Triclinic TiVP4O14 from first principles

TiVP4O14 was built from VP2O7 (P21) by replacing 50% of the V by Ti in an ordered pattern.

How was it computed?
The geometry is from PBE (our DFT code, 420 eV cutoff). Single-point runs followed with the hybrid HSE03 (our DFT code).

Computing times, on virtual CPUs of a shared Intel Xeon (Granite Rapids) server
Method | k-points | One run
PBE (our DFT code) | 5×3×3 | 2.3 min on 4 CPUs
r2SCAN (our DFT code) | 5×3×3 | 2.5 min on 6 CPUs
HSE03 (our DFT code) | 3×2×2 | 6.7 min on 4 CPUs
One run is the wall time to compute the 20-atom cell from scratch, at fixed geometry with those k-points, plus any analysis of its bands, orbitals and charges, which differs between methods.

The formation energy's elemental references include orthorhombic P. The spins were started parallel, and another order may lie lower.

Where are the atoms?
The crystal is triclinic (P1). Its primitive cell in extended XYZ format, in Å:
20
Lattice="0.0141 -1.2554 4.726 8.1296 -0.0203 0.0191 -0.0172 6.9568 -0.007" pbc="T T T"
O 6.735 1.772 2.693
O 6.841 -0.552 4.013
O 0.798 0.057 2.14
O 2.98 1.379 2.004
O 1.432 -0.016 4.722
O 6.989 4.297 2.75
O 7.608 3.039 0.668
O 2.717 3.908 2.012
O 5.433 5.708 0.056
O 5.178 3.238 1.326
O 2.757 6.204 0.716
O 1.143 2.45 3.357
O 4.795 5.63 2.633
O 3.578 2.666 4.069
P 1.943 0.435 1.184
P 6.611 3.023 1.824
P 5.952 5.234 3.557
P 2.593 2.656 2.912
Ti 8.134 0.872 3.746
V 4.061 4.793 1.016

What does the calculation predict?
Method | Band gap (eV) | Formation energy (eV/atom) | Spin moment per atom (μB) | Volume per atom (Å³)
PBE | 0.17 | −2.328 | 0.05 | 13.36
HSE03 | 2.60 | n/a | 0.05 | n/a

The PBE gap is so narrow that the bands may be crossed or inverted. Local-orbital LDA in the program CP2K has no result, as it didn't converge within the allowed steps.

What is known of its stability?
At 0 K, the machine-learned potential MACE-MPA-0+D3(BJ) finds no imaginary vibration in a supercell of 80 atoms.